Magnetic moments of DyCoSn (Pnma)

The starting structure is Materials Project mp-22228.

VASP relaxed the atoms and the lattice in PBE, with PBE PAW potentials (Co, Sn_d, Dy_3), a 520 eV cutoff, Gaussian smearing of 0.1 eV and 6×4×2 k-points along the computed cell's own vectors. The spins are collinear and spin–orbit coupling is left out, so no moment has an orbital part. An atom's moment is the part within a sphere round it, so the atoms' moments needn't add up to the cell's. In a test, a search of spin orders like the one below ended with antiparallel spins for three in four known antiferromagnets, and with parallel ones for seven in eight ferromagnets.

Computing times, on virtual CPUs of a shared Intel Xeon server
Method | k-points | Work | Runs | Total CPU time
PBE (VASP) | 6×4×2 | 1 cell of 24 atoms, relaxed | 7 | 20 h
A total includes any relaxation, mostly from another method's geometry, and further runs for band edges, spin states, other properties or references, whose cells and meshes can differ.

The 4f electrons of Dy are frozen in the core, as in Dy³⁺, so no computed moment includes theirs. By Hund's rules the free ion has 10 μB, from spin and orbit together, and a crystal's field can lower that. The PBE formation energy is against the pure elements, each relaxed by the same method, and has no fitted corrections. In a test on known compounds, such values lay typically 0.05 eV per atom from measured enthalpies, and over 0.18 in one case of ten. It doesn't show whether the crystal is stable against other compounds.

The crystal is orthorhombic (Pnma). Its 24-atom cell in extended XYZ format, in Å:
24
Lattice="0 -4.5946 0 -7.2949 0 0 0 0 -14.5786" pbc="T T T"
Co -4.789 -1.149 -11.362
Co -6.153 -3.446 -7.717
Co -1.142 -1.149 -14.151
Co -2.506 -3.446 -10.506
Co -4.789 -1.149 -4.072
Co -6.153 -3.446 -0.428
Co -1.142 -1.149 -6.861
Co -2.506 -3.446 -3.217
Sn -1.467 -3.446 -8.083
Sn -2.18 -1.149 -11.727
Sn -5.115 -3.446 -10.14
Sn -5.827 -1.149 -13.785
Sn -1.467 -3.446 -0.794
Sn -2.18 -1.149 -4.438
Sn -5.115 -3.446 -2.851
Sn -5.827 -1.149 -6.496
Dy -3.829 -3.446 -13.123
Dy -3.466 -1.149 -8.745
Dy -0.182 -3.446 -12.389
Dy -7.113 -1.149 -9.479
Dy -3.829 -3.446 -5.834
Dy -3.466 -1.149 -1.455
Dy -0.182 -3.446 -5.1
Dy -7.113 -1.149 -2.189

Spin moments in μB, without the 4f electrons of Dy, in the same order of atoms:
PBE: 0.49 0.40 −0.49 0.40 −0.49 −0.40 0.49 −0.40 0.00 0.00 0.00 0.00 0.00 0.00 0.00 0.00 0.00 −0.05 0.00 −0.05 0.00 0.05 0.00 0.05

Net spin moment of the 24-atom cell, without the 4f electrons of Dy: PBE gives 0.00 μB
Formation energy: PBE gives −0.489 eV/atom
Volume: PBE gives 20.36 Å³ per atom

In PBE the state given has antiparallel spins that cancel, and no gap or one of under 0.1 eV. Its spins started with sizes of 2.5 μB on Co. The cell was doubled to hold this order. The crystal was first relaxed from a start with parallel spins, and two other patterns of signs were then tried at that geometry. The lower lay 2 meV per atom of Co below the first state, so it was relaxed in its turn and is the one given. The first had parallel spins, with a net moment of 1.54 μB for this cell. So small a difference leaves the true order open. The relaxation kept the symmetry of the atoms and their starting spins. Any distortions of under 0.02 Å were then averaged out.

The measured lattice constant a is 7.156 Å (Bażela et al., 1994), while PBE gives 7.295 Å. The measured lattice constant b is 4.546 Å (Bażela et al., 1994), while PBE gives 4.595 Å. The measured lattice constant c is 7.474 Å (Bażela et al., 1994), while PBE gives 7.289 Å.